Relaxed structures: SiGe

The crystal structure of SiGe was changed from P3m1 to wurtzite, NiAs type or zinc blende. The composition was held, and the atoms and the lattice relaxed within each structure's symmetry.

SiGe (P3m1), relaxed in r2SCAN (VASP):
{"group": "P3m1", "cell": {"a": 3.907, "c": 12.909}, "sites": [["Ge", "1a", 0, 0, 0.4708], ["Ge", "1a", 0, 0, 0.9638], ["Ge", "1c", "2/3", "1/3", 0.031], ["Ge", "1c", "2/3", "1/3", 0.2216], ["Si", "1a", 0, 0, 0.2839], ["Si", "1a", 0, 0, 0.7769], ["Si", "1c", "2/3", "1/3", 0.5342], ["Si", "1c", "2/3", "1/3", 0.7177]]}

SiGe (P3m1), relaxed in LDA (GPAW):
{"group": "P3m1", "cell": {"a": 3.883, "c": 12.816}, "sites": [["Ge", "1a", 0, 0, 0.471], ["Ge", "1a", 0, 0, 0.9636], ["Ge", "1c", "2/3", "1/3", 0.0311], ["Ge", "1c", "2/3", "1/3", 0.2215], ["Si", "1a", 0, 0, 0.284], ["Si", "1a", 0, 0, 0.7765], ["Si", "1c", "2/3", "1/3", 0.5344], ["Si", "1c", "2/3", "1/3", 0.7179]]}
